Relaxed structures from a DFT study of Er on Zn's site in ZnInGaO4 (R3m); ordered model

They can include metastable forms, forms that only their symmetry keeps from distorting, and reference structures, such as a clean host or a free molecule. Many lattices were held, and may come from another functional.

A supercell with the defect (1 Er, 9 Ga, 9 In, 36 O and 8 Zn atoms, charge +1), relaxed in r2SCAN:
63
Lattice="-4.9757 -8.6182 0 -9.9514 0 0 3.3171 -3.8303 -8.603" pbc="T T T"
Er 3.311 -3.834 -8.6
O -8.303 -10.538 -8.06
O -4.965 -10.537 -8.052
O -6.633 -7.648 -8.053
O -1.659 -10.412 -8.033
O -3.31 -7.656 -8.04
O -0.007 -7.659 -8.037
O -4.87 -4.848 -8.033
O -1.661 -4.793 -8.038
O 1.55 -4.85 -8.03
O -6.64 -3.835 -6.215
Ga -8.297 -10.537 -6.081
Ga -4.98 -10.54 -6.083
O -9.945 -9.573 -6.084
O -6.64 -9.58 -6.103
O -3.322 -9.577 -6.066
Ga -9.954 -7.661 -6.06
Ga -6.642 -7.662 -6.083
Ga -3.309 -7.657 -6.079
O -8.299 -6.71 -6.082
O -4.978 -6.709 -6.066
O -1.654 -6.701 -6.098
Ga -1.66 -4.791 -6.06
O -3.311 -3.828 -6.084
O -0.008 -3.834 -6.081
Ga -11.605 -10.498 -6.043
Ga -8.331 -4.811 -6.025
Ga -4.941 -4.802 -6.043
O -9.955 -7.663 -4.109
O -6.652 -7.657 -4.139
O -3.297 -7.65 -4.137
O -8.272 -4.776 -4.106
O -4.999 -4.753 -4.127
O -1.662 -4.791 -4.109
O -6.616 -1.953 -4.127
O -3.335 -1.926 -4.129
O -0.005 -1.933 -4.139
In -13.253 -9.586 -3.139
In -6.653 -9.587 -3.13
In -4.976 -6.685 -3.139
In -9.947 -9.576 -3.04
In -11.606 -6.701 -3.039
In -8.294 -6.706 -3.043
In -9.955 -3.831 -3.043
In -6.633 -3.83 -2.993
In -3.315 -3.827 -3.04
O -4.972 -8.616 -2.101
O -11.627 -8.63 -1.999
O -8.272 -8.622 -1.99
O -6.618 -5.766 -1.989
O -3.335 -5.755 -1.999
O -9.943 -5.741 -1.977
O -4.968 -2.869 -1.971
O -1.651 -2.853 -1.99
O -8.302 -2.849 -1.989
Zn -11.547 -8.612 -0.035
Zn -8.355 -8.614 -0.027
Zn -9.952 -5.745 -0.007
Zn -6.67 -5.697 -0.028
Zn -3.282 -5.692 -0.035
Zn -8.269 -2.927 -0.028
Zn -4.967 -2.866 0
Zn -1.688 -2.927 -0.028

A supercell with the defect (1 Er, 25 Ga, 25 In, 100 O and 24 Zn atoms, charge +1), relaxed in r2SCAN:
175
Lattice="-8.2929 -4.7879 8.603 0 9.5758 8.603 -8.2929 4.7879 -8.603" pbc="T T T"
Er -8.294 4.787 -8.595
O -8.294 4.787 -6.21
Ga -9.992 3.807 -6.029
Ga -6.595 3.807 -6.029
Ga -8.293 6.749 -6.029
O -9.932 3.842 -4.111
O -6.655 3.842 -4.111
O -8.293 6.679 -4.112
In -13.267 1.916 -3.045
In -9.951 1.91 -3.037
In -6.636 1.91 -3.038
In -3.32 1.916 -3.045
In -11.614 4.791 -3.037
In -8.293 4.788 -2.987
In -4.973 4.791 -3.038
In -9.956 7.662 -3.038
In -6.63 7.662 -3.038
In -8.293 10.53 -3.045
O -11.608 2.874 -1.982
O -8.293 2.865 -1.972
O -4.978 2.874 -1.982
O -9.958 5.749 -1.972
O -6.628 5.749 -1.972
O -8.293 8.615 -1.982
Zn -11.607 2.875 -0.005
Zn -8.293 2.871 0.004
Zn -4.98 2.875 -0.005
Zn -9.953 5.746 0.004
Zn -6.634 5.746 0.003
Zn -8.293 8.613 -0.005
O -13.283 1.907 0.552
O -9.954 1.914 0.556
O -6.632 1.914 0.556
O -3.304 1.907 0.551
O -11.613 4.786 0.556
O -8.293 4.788 0.554
O -4.974 4.786 0.556
O -9.952 7.663 0.556
O -6.635 7.663 0.556
O -8.293 10.549 0.551
Ga -11.599 -0.96 2.533
Ga -8.293 -0.952 2.514
Ga -4.988 -0.96 2.533
O -13.258 0.002 2.522
O -9.95 0.002 2.512
O -6.637 0.002 2.512
O -3.329 0.002 2.522
Ga -13.266 1.916 2.536
Ga -9.952 1.916 2.529
Ga -6.634 1.916 2.529
Ga -3.32 1.916 2.536
O -14.92 2.881 2.522
O -11.614 2.87 2.504
O -8.293 2.872 2.507
O -4.972 2.87 2.504
O -1.667 2.881 2.522
Ga -14.923 4.799 2.533
Ga -11.61 4.787 2.529
Ga -8.293 4.788 2.528
Ga -4.977 4.787 2.529
Ga -1.663 4.799 2.533
O -13.266 5.746 2.512
O -9.952 5.746 2.507
O -6.634 5.746 2.507
O -3.321 5.746 2.512
Ga -13.264 7.658 2.514
Ga -9.951 7.66 2.529
Ga -6.635 7.66 2.529
Ga -3.322 7.658 2.514
O -11.609 8.615 2.512
O -8.293 8.622 2.504
O -4.977 8.615 2.512
Ga -11.618 10.524 2.533
Ga -8.293 10.53 2.536
Ga -4.968 10.524 2.533
O -9.956 11.48 2.522
O -6.631 11.48 2.521
O -11.611 -0.959 4.487
O -4.976 -0.959 4.487
O -8.293 -0.933 4.469
O -13.272 1.913 4.488
O -9.954 1.917 4.48
O -6.632 1.917 4.48
O -3.315 1.913 4.488
O -14.929 4.788 4.487
O -11.61 4.784 4.48
O -8.293 4.788 4.477
O -4.977 4.784 4.48
O -1.658 4.788 4.487
O -13.247 7.648 4.469
O -3.34 7.648 4.469
O -9.949 7.661 4.48
O -6.638 7.661 4.48
O -11.611 10.534 4.487
O -8.293 10.536 4.488
O -4.975 10.534 4.487
In -8.293 -2.85 5.461
In -8.293 2.874 5.549
In -9.951 5.745 5.549
In -6.636 5.745 5.549
In -14.908 8.606 5.46
In -1.679 8.606 5.46
In -9.953 0.006 5.555
In -6.634 0.006 5.555
In -11.608 2.874 5.555
In -4.978 2.874 5.555
In -13.264 5.741 5.555
In -3.322 5.741 5.555
In -11.605 8.616 5.555
In -8.293 8.616 5.555
In -4.982 8.616 5.555
O -9.937 -1.929 6.608
O -6.65 -1.929 6.608
O -11.608 0.958 6.62
O -8.293 0.957 6.618
O -4.979 0.958 6.62
O -13.268 3.832 6.62
O -9.951 3.831 6.612
O -6.636 3.831 6.612
O -3.319 3.832 6.62
O -14.932 6.723 6.608
O -11.611 6.703 6.618
O -8.293 6.701 6.612
O -4.976 6.703 6.618
O -1.655 6.723 6.608
O -13.288 9.569 6.608
O -9.953 9.573 6.62
O -6.634 9.573 6.62
O -3.298 9.569 6.608
Zn -9.995 -1.845 8.574
Zn -6.592 -1.845 8.574
Zn -11.622 0.968 8.59
Zn -8.293 0.968 8.588
Zn -4.964 0.968 8.59
Zn -13.265 3.814 8.59
Zn -9.95 3.831 8.577
Zn -6.636 3.831 8.577
Zn -3.321 3.814 8.59
Zn -14.888 6.63 8.574
Zn -1.699 6.63 8.574
Zn -11.601 6.697 8.589
Zn -8.293 6.701 8.577
Zn -4.986 6.697 8.589
Zn -13.187 9.577 8.574
Zn -9.936 9.58 8.59
Zn -6.65 9.58 8.59
Zn -3.401 9.577 8.574
O -8.293 -2.746 9.175
O -9.959 0.028 9.161
O -6.628 0.028 9.161
O -11.604 2.876 9.154
O -8.293 2.882 9.153
O -4.983 2.876 9.154
O -13.248 5.725 9.161
O -9.944 5.741 9.153
O -6.643 5.741 9.153
O -3.339 5.725 9.161
O -14.818 8.554 9.175
O -11.582 8.61 9.161
O -8.293 8.61 9.154
O -5.004 8.61 9.161
O -1.77 8.554 9.175
O -8.293 0.953 11.105
Ga -8.293 2.869 11.11
O -9.955 3.828 11.131
O -6.632 3.828 11.131
Ga -9.955 5.747 11.11
Ga -6.632 5.747 11.11
O -11.614 6.705 11.105
O -8.293 6.707 11.131
O -4.973 6.705 11.105
O -8.293 2.852 13.062
O -9.969 5.755 13.062
O -6.618 5.755 13.062
O -8.293 4.788 15.106

A supercell with the defect (1 Er, 9 Ga, 9 In, 36 O and 8 Zn atoms, charge +1), relaxed in HSE06:
63
Lattice="-4.9688 -8.6062 0 -9.9376 0 0 3.3125 -3.825 -8.6122" pbc="T T T"
Er 3.306 -3.829 -8.606
O -8.293 -10.524 -8.064
O -4.96 -10.524 -8.056
O -6.626 -7.638 -8.056
O -1.656 -10.404 -8.039
O -3.306 -7.646 -8.044
O -0.008 -7.648 -8.041
O -4.869 -4.838 -8.039
O -1.659 -4.787 -8.042
O 1.552 -4.841 -8.037
O -6.631 -3.83 -6.224
Ga -8.287 -10.522 -6.087
Ga -4.974 -10.526 -6.088
O -9.934 -9.56 -6.087
O -6.632 -9.567 -6.105
O -3.318 -9.564 -6.072
Ga -9.942 -7.65 -6.067
Ga -6.633 -7.651 -6.088
Ga -3.306 -7.647 -6.084
O -8.289 -6.7 -6.085
O -4.972 -6.699 -6.073
O -1.654 -6.693 -6.097
Ga -1.658 -4.785 -6.067
O -3.308 -3.824 -6.086
O -0.009 -3.829 -6.084
Ga -11.59 -10.482 -6.046
Ga -8.322 -4.805 -6.03
Ga -4.934 -4.797 -6.046
O -9.941 -7.653 -4.115
O -6.64 -7.647 -4.142
O -3.298 -7.642 -4.14
O -8.261 -4.77 -4.114
O -4.993 -4.751 -4.131
O -1.661 -4.783 -4.115
O -6.611 -1.949 -4.132
O -3.33 -1.923 -4.133
O -0.005 -1.928 -4.142
In -13.237 -9.572 -3.142
In -9.933 -9.563 -3.053
In -6.644 -9.574 -3.137
In -11.591 -6.693 -3.054
In -8.284 -6.698 -3.055
In -4.971 -6.677 -3.142
In -9.942 -3.826 -3.055
In -3.311 -3.821 -3.053
In -6.625 -3.825 -3.007
O -4.967 -8.605 -2.102
O -11.609 -8.617 -2.016
O -8.263 -8.61 -2.007
O -6.612 -5.756 -2.005
O -9.93 -5.733 -1.996
O -3.329 -5.746 -2.016
O -4.963 -2.866 -1.99
O -1.65 -2.851 -2.007
O -8.29 -2.848 -2.005
Zn -11.533 -8.601 -0.044
Zn -8.344 -8.603 -0.036
Zn -9.939 -5.737 -0.017
Zn -6.66 -5.69 -0.035
Zn -3.279 -5.685 -0.044
Zn -8.258 -2.922 -0.035
Zn -4.962 -2.864 -0.01
Zn -1.686 -2.923 -0.037

A supercell with the defect (1 Er, 9 Ga, 9 In, 36 O and 8 Zn atoms, charge +1), relaxed in PBEsol:
63
Lattice="-4.9748 -8.6167 0 -9.9497 0 0 3.3166 -3.8296 -8.5971" pbc="T T T"
Er 3.309 -3.834 -8.594
O -8.302 -10.536 -8.06
O -4.966 -10.535 -8.052
O -6.633 -7.648 -8.052
O -1.659 -10.41 -8.032
O -3.311 -7.655 -8.041
O -0.007 -7.658 -8.038
O -4.87 -4.847 -8.032
O -1.662 -4.791 -8.038
O 1.548 -4.849 -8.03
O -6.64 -3.835 -6.22
Ga -8.297 -10.535 -6.08
Ga -4.98 -10.539 -6.081
O -9.945 -9.572 -6.084
O -6.64 -9.579 -6.102
O -3.323 -9.575 -6.065
Ga -9.953 -7.66 -6.06
Ga -6.641 -7.661 -6.081
Ga -3.309 -7.656 -6.079
O -8.299 -6.709 -6.082
O -4.978 -6.708 -6.065
O -1.654 -6.701 -6.101
Ga -1.66 -4.791 -6.059
O -3.311 -3.828 -6.084
O -0.009 -3.834 -6.082
Ga -11.604 -10.496 -6.04
Ga -8.331 -4.811 -6.023
Ga -4.941 -4.802 -6.039
O -9.955 -7.662 -4.108
O -6.652 -7.656 -4.137
O -3.298 -7.648 -4.136
O -8.271 -4.776 -4.105
O -4.999 -4.752 -4.123
O -1.663 -4.79 -4.108
O -6.615 -1.954 -4.123
O -3.337 -1.927 -4.127
O -0.006 -1.933 -4.137
In -13.252 -9.584 -3.138
In -6.653 -9.586 -3.129
In -4.976 -6.685 -3.138
In -9.946 -9.575 -3.039
In -11.605 -6.7 -3.039
In -8.294 -6.706 -3.043
In -9.954 -3.831 -3.043
In -6.634 -3.83 -2.99
In -3.315 -3.827 -3.039
O -4.972 -8.615 -2.102
O -11.626 -8.628 -2.001
O -8.271 -8.621 -1.991
O -6.618 -5.766 -1.99
O -3.335 -5.755 -2
O -9.942 -5.74 -1.979
O -4.969 -2.869 -1.972
O -1.652 -2.853 -1.991
O -8.302 -2.849 -1.99
Zn -11.548 -8.61 -0.038
Zn -8.353 -8.612 -0.031
Zn -9.951 -5.744 -0.011
Zn -6.67 -5.698 -0.031
Zn -3.282 -5.694 -0.038
Zn -8.27 -2.926 -0.031
Zn -4.967 -2.866 -0.003
Zn -1.687 -2.926 -0.031
